Orthorhombic Ni2Ag3Sn2 from first principles

The starting structure is that of Ru2Zn3Sn2 (Pnma), with Ru replaced by Ni, and Zn replaced by Ag.

VASP relaxed the atoms and the lattice in PBE, with PBE PAW potentials (Ni_pv, Ag, Sn_d), a 520 eV cutoff, Gaussian smearing of 0.1 eV and 3×6×2 k-points along the computed cell's own vectors. The spins are collinear and spin–orbit coupling is left out, so no moment has an orbital part. An atom's moment is the part within a sphere round it, so the atoms' moments needn't add up to the cell's.

Computing times, on virtual CPUs of a shared Intel Xeon server
Method | k-points | Work | Runs | Total CPU time
PBE (VASP) | 3×6×2 | 1 cell of 28 atoms, relaxed | 4 | 6.2 h
A total includes any relaxation, mostly from another method's geometry, and further runs for band edges, spin states, other properties or references, whose cells and meshes can differ.

The PBE formation energy is against the pure elements, each relaxed by the same method, and has no fitted corrections. In a test on known compounds, such values lay typically 0.05 eV per atom from measured enthalpies, and over 0.18 in one case of ten. It doesn't show whether the crystal is stable against other compounds.

Property | Method and value
Net spin moment of the 28-atom cell | PBE gives 0.00 μB
Formation energy | PBE gives −0.017 eV/atom
Volume | PBE gives 17.44 Å³ per atom

In PBE the state given has no atom with a moment of 0.1 μB or more, and no gap or one of under 0.1 eV. Its spins started with sizes of 1.5 μB on Ni. The crystal was first relaxed from a start with parallel spins, and two other patterns of signs were then tried at that geometry. Both ended with much the same moments as the first. An order that wasn't tried may lie lower. The relaxation kept the symmetry of the atoms and their starting spins. Any distortions of under 0.02 Å were then averaged out.

The crystal is orthorhombic, Pnma (No. 62), with a = 8.225 Å, b = 4.501 Å, c = 13.187 Å. These and the sites are of the conventional cell, and the computed one has 28 atoms.

Element | Site | Position | Spin moment in PBE (μB)
Ni | 4c | 0.4325, 1/4, 0.3744 | 0.00
Ni | 4c | 0.3349, 1/4, 0.1429 | 0.00
Ag | 4c | 0.0195, 1/4, 0.5582 | 0.00
Ag | 4c | 0.1436, 3/4, 0.1051 | 0.00
Ag | 4c | 0.1246, 1/4, 0.7601 | 0.00
Sn | 4c | 0.1302, 1/4, 0.2935 | 0.00
Sn | 4c | 0.1763, 1/4, 0.9742 | 0.00